Relaxed structures: Li2Ta2SeTe3

In Li2Ta2SeTe3 at 4 GPa, every Ta atom was replaced by V or Nb. Each began in the structure of Li2Ta2SeTe3, and the atoms and the lattice relaxed at 4 GPa within its symmetry.

Li2Ta2SeTe3 (P3m1), at 4 GPa, relaxed in PBEsol (GPAW):
{"group": "P3m1", "cell": {"a": 3.582, "c": 14.184}, "sites": [["Li", "1a", 0, 0, 0.4923], ["Li", "1a", 0, 0, 0.9759], ["Se", "1b", "1/3", "2/3", 0.8659], ["Ta", "1a", 0, 0, 0.2362], ["Ta", "1a", 0, 0, 0.7535], ["Te", "1b", "1/3", "2/3", 0.6256], ["Te", "1c", "2/3", "1/3", 0.109], ["Te", "1c", "2/3", "1/3", 0.3636]]}

Li2Ta2SeTe3 (P3m1), at 4 GPa, relaxed in LDA (VASP):
{"group": "P3m1", "cell": {"a": 3.568, "c": 13.998}, "sites": [["Li", "1a", 0, 0, 0.4923], ["Li", "1a", 0, 0, 0.9755], ["Se", "1b", "1/3", "2/3", 0.8672], ["Ta", "1a", 0, 0, 0.2361], ["Ta", "1a", 0, 0, 0.7539], ["Te", "1b", "1/3", "2/3", 0.6247], ["Te", "1c", "2/3", "1/3", 0.1075], ["Te", "1c", "2/3", "1/3", 0.3648]]}

Li2Ta2SeTe3 (P3m1), at 4 GPa, relaxed in r2SCAN (GPAW):
{"group": "P3m1", "cell": {"a": 3.635, "c": 14.22}, "sites": [["Li", "1a", 0, 0, 0.4918], ["Li", "1a", 0, 0, 0.9759], ["Se", "1b", "1/3", "2/3", 0.8653], ["Ta", "1a", 0, 0, 0.2365], ["Ta", "1a", 0, 0, 0.7531], ["Te", "1b", "1/3", "2/3", 0.6262], ["Te", "1c", "2/3", "1/3", 0.1101], ["Te", "1c", "2/3", "1/3", 0.363]]}

Li2V2SeTe3 (P3m1), at 4 GPa, relaxed in PBEsol (GPAW):
{"group": "P3m1", "cell": {"a": 3.501, "c": 13.977}, "sites": [["Li", "1a", 0, 0, 0.4916], ["Li", "1a", 0, 0, 0.9744], ["Se", "1b", "1/3", "2/3", 0.8607], ["Te", "1b", "1/3", "2/3", 0.6325], ["Te", "1c", "2/3", "1/3", 0.1152], ["Te", "1c", "2/3", "1/3", 0.3566], ["V", "1a", 0, 0, 0.236], ["V", "1a", 0, 0, 0.755]]}

Li2V2SeTe3 (P3m1), at 4 GPa, relaxed in r2SCAN (GPAW):
{"group": "P3m1", "cell": {"a": 3.568, "c": 13.985}, "sites": [["Li", "1a", 0, 0, 0.491], ["Li", "1a", 0, 0, 0.9743], ["Se", "1b", "1/3", "2/3", 0.861], ["Te", "1b", "1/3", "2/3", 0.6326], ["Te", "1c", "2/3", "1/3", 0.1158], ["Te", "1c", "2/3", "1/3", 0.3567], ["V", "1a", 0, 0, 0.2362], ["V", "1a", 0, 0, 0.7546]]}

Li2Nb2SeTe3 (P3m1), at 4 GPa, relaxed in PBEsol (GPAW):
{"group": "P3m1", "cell": {"a": 3.589, "c": 14.136}, "sites": [["Li", "1a", 0, 0, 0.4923], ["Li", "1a", 0, 0, 0.9756], ["Nb", "1a", 0, 0, 0.2362], ["Nb", "1a", 0, 0, 0.7536], ["Se", "1b", "1/3", "2/3", 0.8661], ["Te", "1b", "1/3", "2/3", 0.6257], ["Te", "1c", "2/3", "1/3", 0.109], ["Te", "1c", "2/3", "1/3", 0.3634]]}

Li2Nb2SeTe3 (P3m1), at 4 GPa, relaxed in LDA (VASP):
{"group": "P3m1", "cell": {"a": 3.586, "c": 13.948}, "sites": [["Li", "1a", 0, 0, 0.4921], ["Li", "1a", 0, 0, 0.9754], ["Nb", "1a", 0, 0, 0.2361], ["Nb", "1a", 0, 0, 0.754], ["Se", "1b", "1/3", "2/3", 0.868], ["Te", "1b", "1/3", "2/3", 0.6242], ["Te", "1c", "2/3", "1/3", 0.1071], ["Te", "1c", "2/3", "1/3", 0.3651]]}

Li2Nb2SeTe3 (P3m1), at 4 GPa, relaxed in r2SCAN (GPAW):
{"group": "P3m1", "cell": {"a": 3.65, "c": 14.178}, "sites": [["Li", "1a", 0, 0, 0.4916], ["Li", "1a", 0, 0, 0.9758], ["Nb", "1a", 0, 0, 0.2365], ["Nb", "1a", 0, 0, 0.7532], ["Se", "1b", "1/3", "2/3", 0.8658], ["Te", "1b", "1/3", "2/3", 0.626], ["Te", "1c", "2/3", "1/3", 0.11], ["Te", "1c", "2/3", "1/3", 0.3632]]}
